Orthorhombic Sr2Ba3CaN2Sb2 from first principles

Sr2Ba3CaN2Sb2 was derived from SrCa2NSb (P4/mmm) by replacing 75% of the Ca by Ba in an ordered pattern.

Method
Our DFT code relaxed the cell in r2SCAN, with our DFT code's soft PAW datasets, plane waves to 500 eV, Gaussian smearing of 0.02 eV. That geometry also served for the hybrid HSE06 (VASP).

Computing times, on virtual CPUs of a shared AMD EPYC server
Method | k-points | One run
r2SCAN (our DFT code) | 5×5×5 | 2.1 min on 1 CPU
r2SCAN+D3(BJ)-ATM (our DFT code) | 5×5×5 | 51 s on 1 CPU
CAM-B3LYP (VASP) | 3×3×3 | not given
HSE06 (VASP) | 3×3×3 | not given
One run is the wall time to compute the 10-atom cell from scratch, at fixed geometry with those k-points, plus any analysis of its bands, orbitals and charges, which differs between methods.

Spin-orbit coupling is left out of the properties listed below, though the crystal holds Sb.

Structure
The crystal is orthorhombic (Fmmm). Its primitive cell in JSON:
{"lattice_angstrom": [[-5.1924, 5.4707, 0.0], [-5.1924, -5.4707, 0.0], [5.1924, 0.0, 5.2587]], "species": ["N", "N", "Ba", "Ba", "Ba", "Ca", "Sr", "Sr", "Sb", "Sb"], "fractional": [[0.2649, 0.2649, 0.5], [0.7351, 0.7351, 0.5], [0.5, 0.0, 0.5], [0.0, 0.5, 0.5], [0.0, 0.0, 0.5], [0.5, 0.5, 0.5], [0.0, 0.0, 0.0], [0.5, 0.5, 0.0], [0.0, 0.5, 0.0], [0.5, 0.0, 0.0]]}

Properties
Property | Method and value
Band gap (eV) | r2SCAN gives 0.00, HSE06 gives 0.46
Formation energy (eV/atom) | r2SCAN gives −1.069
Volume per atom (Å³) | r2SCAN gives 29.88
Bulk modulus (GPa) | r2SCAN gives 46

It has no band gap in r2SCAN. CAM-B3LYP typically makes a semiconductor's gap 2.5 eV too wide. The hybrid CAM-B3LYP in the program VASP disagrees on the band gap, giving 3.03 eV.

Stability
At 0 K, PBEsol in our DFT code finds a vibration that is very soft or unstable. Its r2SCAN energy of mixing from SrCa2NSb and SrBa2NSb in the P4/mmm structure is +20 meV/atom.